Tetragonal LiTlS from first principles

LiTlS was built from AgTlS (P4/nmm) by replacing Ag by Li.

We optimised the atoms and lattice with plane-wave r2SCAN+rVV10 in VASP, keeping the symmetry. We then ran the hybrid HSE06 (VASP) on the result.

Computing times, on virtual CPUs of a shared Intel Xeon server
Method | k-points | One run
r2SCAN+rVV10 (VASP) | 7×7×4 | not given
r2SCAN (GPAW) | 7×7×4 | 2.2 min on 2 CPUs
HSE06 (VASP) | 4×4×2 | not given
One run is the wall time to compute the 6-atom cell from scratch, at fixed geometry with those k-points, plus any analysis of its bands, orbitals and charges, which differs between methods. Semilocal runs correct the energies, forces and stresses of HSE06 (VASP) for a coarse k-mesh, and a single run's time leaves them out.

Spin-orbit coupling is left out of the properties listed below, though the crystal holds Tl. The formation energy's elemental references include the S8 molecule. For the thermal conductivity, force constants were fitted to randomly displaced supercells, with k-meshes of their own, for the phonons' Boltzmann equation with three-phonon, four-phonon and isotope scattering. The crystal is perfect, ordered and at its 0 K volume, and conduction and scattering by electrons are left out. With r2SCAN or PBEsol, half of about 90 measured crystals came within a fifth and nine in ten within a factor of 2, not counting the softest and most anharmonic, for which no value is given. Heat that tunnels between modes is added, by Wigner's formula. Where no program gave Born charges under r2SCAN, PBEsol's were used, which in eleven tests changed a value by up to 4%. Where vibrations are sensitive to thermal motion, as here, PBEsol has typically come out a sixth too low. The HSE06 k-mesh is coarse, which can put its gap about 0.05 eV off.

Property | Method and value
Band gap (eV) | r2SCAN+rVV10 gives 1.20, HSE06 gives 1.51
Formation energy (eV/atom) | r2SCAN+rVV10 gives −0.976
Volume per atom (Å³) | r2SCAN+rVV10 gives 21.37
Mean lattice thermal conductivity at 300 K (W/(m K)) | r2SCAN+rVV10 gives 1.13

In r2SCAN+rVV10 the gap is indirect; the valence edge is mainly S p; the conduction edge is mainly Tl p. VdW-DF2 in the program VASP disagrees on the volume per atom, giving 24.51 Å³. LDA in the program GPAW disagrees on the band gap, giving 0.59 eV.

At 0 K, rev-vdW-DF2 in the program VASP finds no imaginary vibration at the zone centre.

The crystal is tetragonal, P4/nmm (No. 129, origin choice 1), with a = 3.922 Å, c = 8.334 Å. Its sites are S 2c (0, 1/2, 0.171); Li 2a (0, 0, 0); Tl 2c (1/2, 0, 0.343).